Computed properties of Sr3CaMg2Se6 (C2)

This crystal was built from Ca2MgSe3 (Immm) by replacing 75% of the Ca by Sr in an ordered pattern.

The geometry is from r2SCAN (our DFT code, 500 eV cutoff) under symmetry constraints. Single-point runs followed with the hybrid HSE06 (VASP). Values from PBEsol (our DFT code) follow a separate relaxation.

Computing times, on virtual CPUs of a shared AMD EPYC server
Method | k-points | One run
r2SCAN (our DFT code) | 4×4×4 | 2.2 min on 1 CPU
PBEsol (our DFT code) | 4×4×4 | 81 s on 1 CPU
HSE06 (VASP) | 2×2×2 | not given
One run is the wall time to compute the 12-atom cell from scratch, at fixed geometry with those k-points, plus any analysis of its bands, orbitals and charges, which differs between methods.

The crystal is monoclinic (C2). Its primitive cell in extended XYZ format, in Å:
12
Lattice="-2.0942 -3.0352 -6.3075 2.0942 3.0352 -6.3075 4.1823 -6.0662 0" pbc="T T T"
Mg 0 0 -12.592
Mg 2.091 -3.033 -6.315
Sr 2.091 -3.033 -2.136
Sr 0 0 -8.421
Sr 0 0 -4.156
Ca 2.091 -3.033 -10.521
Se 2.057 -6.14 -6.261
Se 2.125 0.074 -6.261
Se 4.173 -2.972 -4.444
Se 0.009 -3.094 -4.444
Se 4.115 -3.036 -8.224
Se 0.068 -3.03 -8.224

Sr has 6 Se at 2.99 to 3.14 Å; Ca has 6 Se at 2.91 to 3.06 Å; Mg has 6 Se at 2.78 to 3.11 Å.

At 0 K, r2SCAN finds it unstable, with imaginary vibration at the zone centre (down to 89i cm⁻¹).

Property | Method and value
Band gap (eV) | r2SCAN gives 2.79, HSE06 gives 3.09, PBEsol gives 2.16
Formation energy (eV/atom) | r2SCAN gives −1.992, PBEsol gives −1.741
Volume per atom (Å³) | r2SCAN gives 26.70, PBEsol gives 25.91
Harmonic-mean hole mass (m_e) | r2SCAN gives 0.46, PBEsol gives 0.40
Mean electronic permittivity | r2SCAN gives 5.19, PBEsol gives 6.00

In r2SCAN the valence edge is mainly Se p; the conduction edge is mainly Sr d and Ca d.